Relaxed structures: Hf5ZrN4O6

The amount of F in Hf5ZrN4O6 was varied, by putting it in place of one O atom (site 2 of 6) in cells of 32 and 16 atoms. In each cell the atoms and the lattice relaxed.

Hf5ZrN4O6 (Cm), relaxed in HSE06:
{"group": "Cm", "cell": {"a": 10.545, "b": 4.029, "c": 10.553, "beta": 90.12}, "sites": [["Hf", "2a", 0.1438, 0, 0.0571], ["Hf", "2a", 0.144, 0, 0.4424], ["Hf", "2a", 0.1906, 0, 0.7506], ["Hf", "2a", 0.3095, 0.5, 0.2498], ["Hf", "2a", 0.3558, 0.5, 0.9431], ["N", "2a", 0.2002, 0.5, 0.0791], ["N", "2a", 0.2006, 0.5, 0.4204], ["N", "2a", 0.2991, 0, 0.5797], ["N", "2a", 0.2996, 0, 0.9213], ["O", "2a", 0.0431, 0, 0.8844], ["O", "2a", 0.0446, 0, 0.6148], ["O", "2a", 0.2485, 0, 0.2499], ["O", "2a", 0.2508, 0.5, 0.7512], ["O", "2a", 0.4566, 0.5, 0.1153], ["O", "2a", 0.4571, 0.5, 0.3834], ["Zr", "2a", 0.3563, 0.5, 0.5576]]}

F substituting for O (site 2 of 6) in Hf5ZrN4O6 (Cm), 8.33% F, spin-polarized, relaxed in r2SCAN:
32
Lattice="-5.2437 -2.0397 -0.0149 5.2388 -6.1064 0.0165 0.0283 -4.0751 10.5751" pbc="T T T"
Hf 3.751 -6.131 0.607
Hf -1.488 -4.052 0.597
N 3.218 -4.07 0.838
N -2.054 -2.039 0.82
O 0.467 -8.154 1.206
O 0.488 -4.069 1.247
O 2.613 -6.111 2.592
O -2.644 -4.071 2.603
Hf 2.093 -4.077 2.558
Hf 2.014 -8.134 2.652
O 0.439 -8.107 4.04
F 0.388 -4.099 3.99
N 3.178 -8.137 4.41
N -2.172 -6.123 4.419
Hf 3.697 -6.104 4.692
Hf -1.684 -4.081 4.722
Zr 1.514 -8.121 5.904
Zr -3.69 -6.133 6.033
N 2.095 -6.12 6.192
N -3.173 -4.062 6.181
O -0.482 -4.093 6.42
O -0.482 -8.147 6.496
Hf -1.973 -8.165 7.934
Hf -1.982 -4.063 7.948
O 2.693 -8.147 8.018
O -2.555 -6.115 7.966
O -0.398 -4.088 9.32
O -0.394 -8.135 9.36
N 2.124 -10.185 9.765
N -3.111 -8.149 9.763
Hf 1.568 -8.141 9.964
Hf -3.679 -6.119 9.969

F substituting for O (site 2 of 6) in Hf5ZrN4O6 (Cm), 8.33% F, spin-polarized, relaxed in PBEsol:
32
Lattice="-5.2215 -2.0355 -0.0103 5.2172 -6.0953 0.0117 0.0192 -4.0673 10.5265" pbc="T T T"
Hf 3.732 -6.119 0.597
Hf -1.485 -4.045 0.592
N -2.011 -6.099 0.816
N -2.041 -2.035 0.819
O 0.466 -8.132 1.205
O 0.487 -4.065 1.245
Hf 2.092 -4.07 2.543
Hf 2.013 -8.119 2.638
O 2.609 -6.1 2.583
O -2.625 -4.063 2.595
O 0.434 -8.096 4.022
F 0.388 -4.093 3.978
N 3.157 -8.122 4.402
N -2.166 -6.11 4.412
Hf 3.676 -6.092 4.669
Hf -1.68 -4.073 4.702
Zr 1.504 -8.106 5.874
Zr -3.674 -6.121 6.006
N -3.171 -4.055 6.148
N 2.073 -6.108 6.155
O -0.481 -4.08 6.394
O -0.483 -8.133 6.471
Hf -1.982 -8.15 7.9
O -2.56 -6.103 7.922
Hf -1.988 -4.053 7.912
O 2.665 -8.131 7.97
O -0.403 -8.119 9.313
O -0.407 -4.082 9.274
N 2.101 -10.166 9.715
N -3.111 -8.133 9.719
Hf 1.555 -8.127 9.918
Hf -3.67 -6.106 9.93

F substituting for O (site 2 of 6) in Hf5ZrN4O6 (Cm), 16.7% F, relaxed in r2SCAN:
16
Lattice="0 4.1249 0 -5.2034 -2.0625 -0.0231 0.0464 0 10.5773" pbc="T T T"
Hf -1.45 0 0.583
N -1.952 2.062 0.825
O -4.689 2.062 1.2
Hf -3.099 2.062 2.536
O -2.656 0 2.571
F -4.84 2.062 3.947
N -2.139 2.062 4.403
Hf -1.734 0 4.726
Zr -3.658 2.062 6.035
N -3.186 0 6.251
O -0.495 0 6.395
Hf -1.94 0 7.95
O -2.439 2.062 7.979
O -0.337 0 9.334
N -3.059 0 9.75
Hf -3.584 2.062 9.947

F substituting for O (site 2 of 6) in Hf5ZrN4O6 (Cm), 16.7% F, relaxed in PBEsol:
16
Lattice="0 4.1193 0 -5.1787 -2.0597 -0.0189 0.0378 0 10.5264" pbc="T T T"
Hf -1.447 0 0.577
N -1.934 2.06 0.817
O -4.665 2.06 1.203
Hf -3.076 2.06 2.526
O -2.637 0 2.558
F -4.818 2.06 3.936
N -2.141 2.06 4.399
Hf -1.731 0 4.702
Zr -3.639 2.06 6.015
N -3.183 0 6.217
O -0.495 0 6.366
Hf -1.948 0 7.912
O -2.436 2.06 7.938
O -0.345 0 9.287
N -3.062 0 9.705
Hf -3.572 2.06 9.904
